Cu4Cr3NiO8 (C2/m)

The starting structure is that of Li4Cr3FeO8 (C2), with Fe replaced by Ni, and Li replaced by Cu.

VASP relaxed the atoms and the lattice in PBE+U, with PBE PAW potentials (O, Cr_pv, Ni_pv, Cu), a 520 eV cutoff, Gaussian smearing of 0.05 eV, U = 3.7 eV on Cr d, U = 6.2 eV on Ni d and 5×5×5 k-points along the computed cell's own vectors. r2SCAN was run once at that geometry, with no U, from the same starting spins. Its potential for Cr has the 3p shell in the core. The spins are collinear and spin–orbit coupling is left out, so no moment has an orbital part. An atom's moment is the part within a sphere round it, so the atoms' moments needn't add up to the cell's. In a test, such moments on V to Ni lay typically 0.2 to 0.4 μB from measured ordered moments. In a test, a search of spin orders like the one below ended with antiparallel spins for three in four known antiferromagnets, and with parallel ones for seven in eight ferromagnets.

Computing times, on virtual CPUs of a shared server
Method | k-points | Work | Runs | Total CPU time
PBE+U (VASP) | 5×5×5 | 1 cell of 16 atoms, relaxed | 14 | 10 h
r2SCAN (VASP) | 5×5×5 | 1 cell of 16 atoms, fixed geometry | 1 | 79 min
A total includes any relaxation, mostly from another method's geometry, and further runs for band edges, spin states, other properties or references, whose cells and meshes can differ.

A machine-learned potential finds that the relaxed structure, once disturbed, distorts and gains about 191 meV per atom or more. The atoms moved far, or the cell changed much in shape, as it relaxed. So its bonds may not be those of the starting structure. In a metal, r2SCAN tends to overstate moments. The PBE+U formation energy is against the pure elements, each relaxed by the same method but with no U on Cr or Ni. It includes the fitted corrections of Wang et al. (2021) that the Materials Project uses: −0.687 eV for each O, −1.999 eV for each Cr and −2.541 eV for each Ni. In a test on known compounds, such values lay typically 0.05 eV per atom from measured enthalpies, and over 0.18 in one case of ten. It doesn't show whether the crystal is stable against other compounds.

The crystal is monoclinic (C2/m). Its 16-atom cell in extended XYZ format, in Å:
16
Lattice="6.1912 -2.9049 -0.4635 6.1912 2.9049 -0.4635 -2.474 0 4.7842" pbc="T T T"
O 4.388 1.452 0.611
O 5.52 1.452 3.246
O 4.444 -1.452 0.583
O 5.465 -1.452 3.274
O 9.376 0.033 2.481
O 6.724 -0.033 0.913
O 0.533 0.033 1.376
O 3.185 -0.033 2.944
Cr 4.954 0.009 1.929
Cr 6.191 -1.452 -0.464
Cr 4.954 2.896 1.929
Ni 6.191 1.452 -0.464
Cu 8.049 1.452 1.646
Cu 1.86 1.452 2.212
Cu 9.287 0 -0.695
Cu 3.096 0 -0.232

Spin moments in μB, in the same order of atoms:
PBE+U: −0.01 −0.01 0.00 0.00 0.01 −0.02 0.01 −0.02 2.98 2.98 −2.96 −1.74 0.20 0.20 0.14 0.14
r2SCAN: −0.03 −0.03 0.01 0.01 0.00 −0.01 0.00 −0.01 2.89 2.90 −2.87 −1.58 0.21 0.21 0.13 0.13

Property | Method and value
Net spin moment of the 16-atom cell | PBE+U gives 2.00 μB, r2SCAN gives 2.00 μB
Formation energy | PBE+U gives −1.415 eV/atom
Volume | PBE+U gives 10.34 Å³ per atom

In PBE+U the state given has antiparallel spins that don't cancel, and no gap or one of under 0.1 eV. Its spins started with sizes of 4 μB on Cr and 1 μB on Ni. The crystal was first relaxed from a start with parallel spins, and two other patterns of signs were then tried at that geometry. The lower lay 23 meV per atom of Cr or Ni below the first state, so it was relaxed in its turn and is the one given. The first had parallel spins, with a net moment of 12.00 μB for this cell. An order that wasn't tried may lie lower. The relaxation kept the symmetry of the atoms and their starting spins. Any distortions of under 0.02 Å were then averaged out. The crystal started in the space group C2 and ended in C2/m. That change may belong to this one state at 0 K, and need not be seen in a sample.